Relaxed structures: BaPd2Ga

Superlattices of BaPd2Ga and BaNi2Ga were built with (10-10) interfaces. Each has n planes of Pd and then n of Ni, and n was varied. Indices refer to the conventional cell of the ordered crystal (R-3m). Each stands free: its atoms and lattice relaxed, so the two kinds of layer share one in-plane lattice. The two pure crystals are given unstrained, in the same structure.

BaPd2Ga (R-3m), relaxed in PBEsol (GPAW):
{"group": "R-3m", "cell": {"a": 4.386, "c": 16.601}, "sites": [["Ba", "3a", 0, 0, 0], ["Ga", "3b", 0, 0, 0.5], ["Pd", "6c", 0, 0, 0.1971]]}

BaNiPdGa (P2/m), 1 + 1 superlattice, relaxed in PBEsol (GPAW):
{"group": "P2/m", "cell": {"a": 6.015, "b": 4.286, "c": 7.421, "beta": 113.56}, "sites": [["Ba", "1a", 0, 0, 0], ["Ba", "1h", 0.5, 0.5, 0.5], ["Ga", "1c", 0, 0, 0.5], ["Ga", "1e", 0.5, 0.5, 0], ["Ni", "2m", 0.3766, 0, 0.8228], ["Pd", "2n", 0.1144, 0.5, 0.6996]]}

BaNiPdGa (P21/m), 2 + 2 superlattice, relaxed in PBEsol (GPAW):
{"group": "P2_1/m", "cell": {"a": 7.385, "b": 4.279, "c": 11.366, "beta": 103.15}, "sites": [["Ba", "2e", 0.1244, 0.75, 0.3752], ["Ba", "2e", 0.374, 0.25, 0.1247], ["Ga", "2e", 0.1156, 0.75, 0.8769], ["Ga", "2e", 0.364, 0.25, 0.6251], ["Ni", "2e", 0.0044, 0.25, 0.9449], ["Ni", "2e", 0.2475, 0.75, 0.6915], ["Pd", "2e", 0.2579, 0.25, 0.8211], ["Pd", "2e", 0.4858, 0.25, 0.4247]]}

BaNi2Ga (R-3m), relaxed in PBEsol (GPAW):
{"group": "R-3m", "cell": {"a": 4.169, "c": 16.275}, "sites": [["Ba", "3a", 0, 0, 0], ["Ga", "3b", 0, 0, 0.5], ["Ni", "6c", 0, 0, 0.1841]]}
